Relaxed structures: Mn7Co

In Mn7Co, every Mn atom was replaced by Ni or Mo. Each began in the structure of Mn7Co, and the atoms and the lattice relaxed within its symmetry.

Mn7Co (R-3m), spin-polarized, relaxed in r2SCAN:
{"group": "R-3m", "cell": {"a": 4.373, "c": 21.365}, "sites": [["Co", "3b", 0, 0, 0.5], ["Mn", "3a", 0, 0, 0], ["Mn", "6c", 0, 0, 0.1312], ["Mn", "6c", 0, 0, 0.2538], ["Mn", "6c", 0, 0, 0.3832]]}

Mn7Co (R-3m), spin-polarized, relaxed in HSE06:
{"group": "R-3m", "cell": {"a": 4.532, "c": 22.159}, "sites": [["Co", "3b", 0, 0, 0.5], ["Mn", "3a", 0, 0, 0], ["Mn", "6c", 0, 0, 0.133], ["Mn", "6c", 0, 0, 0.2553], ["Mn", "6c", 0, 0, 0.3832]]}

Mn7Co (R-3m), spin-polarized, relaxed in HISS:
{"group": "R-3m", "cell": {"a": 4.623, "c": 22.525}, "sites": [["Co", "3b", 0, 0, 0.5], ["Mn", "3a", 0, 0, 0], ["Mn", "6c", 0, 0, 0.1323], ["Mn", "6c", 0, 0, 0.2567], ["Mn", "6c", 0, 0, 0.3819]]}

Ni7Co (R-3m), spin-polarized, unstable to distortion according to a learned potential, relaxed in r2SCAN:
{"group": "R-3m", "cell": {"a": 3.922, "c": 19.201}, "sites": [["Co", "3b", 0, 0, 0.5], ["Ni", "3a", 0, 0, 0], ["Ni", "6c", 0, 0, 0.1249], ["Ni", "6c", 0, 0, 0.2505], ["Ni", "6c", 0, 0, 0.375]]}

Ni7Co (R-3m), spin-polarized, unstable to distortion according to a learned potential, relaxed in HSE06:
{"group": "R-3m", "cell": {"a": 3.963, "c": 19.898}, "sites": [["Co", "3b", 0, 0, 0.5], ["Ni", "3a", 0, 0, 0], ["Ni", "6c", 0, 0, 0.125], ["Ni", "6c", 0, 0, 0.2504], ["Ni", "6c", 0, 0, 0.3768]]}

Mo7Co (R-3m), spin-polarized, not the ground state, relaxed in PBEsol:
{"group": "R-3m", "cell": {"a": 4.379, "c": 21.396}, "sites": [["Co", "3b", 0, 0, 0.5], ["Mo", "3a", 0, 0, 0], ["Mo", "6c", 0, 0, 0.1243], ["Mo", "6c", 0, 0, 0.2469], ["Mo", "6c", 0, 0, 0.375]]}

Ni7Co (R-3m), held on the lattice of Mn7Co, spin-polarized, relaxed in r2SCAN (doubtful: a control may not isolate what it is meant to, or may not be quite as described):
{"group": "R-3m", "cell": {"a": 4.16, "c": 20.331}, "sites": [["Co", "3b", 0, 0, 0.5], ["Ni", "3a", 0, 0, 0], ["Ni", "6c", 0, 0, 0.1252], ["Ni", "6c", 0, 0, 0.2511], ["Ni", "6c", 0, 0, 0.3752]]}

Ni7Co (R-3m), held on the lattice of Mn7Co, spin-polarized, relaxed in PBEsol:
{"group": "R-3m", "cell": {"a": 3.944, "c": 19.32}, "sites": [["Co", "3b", 0, 0, 0.5], ["Ni", "3a", 0, 0, 0], ["Ni", "6c", 0, 0, 0.1248], ["Ni", "6c", 0, 0, 0.2496], ["Ni", "6c", 0, 0, 0.3747]]}
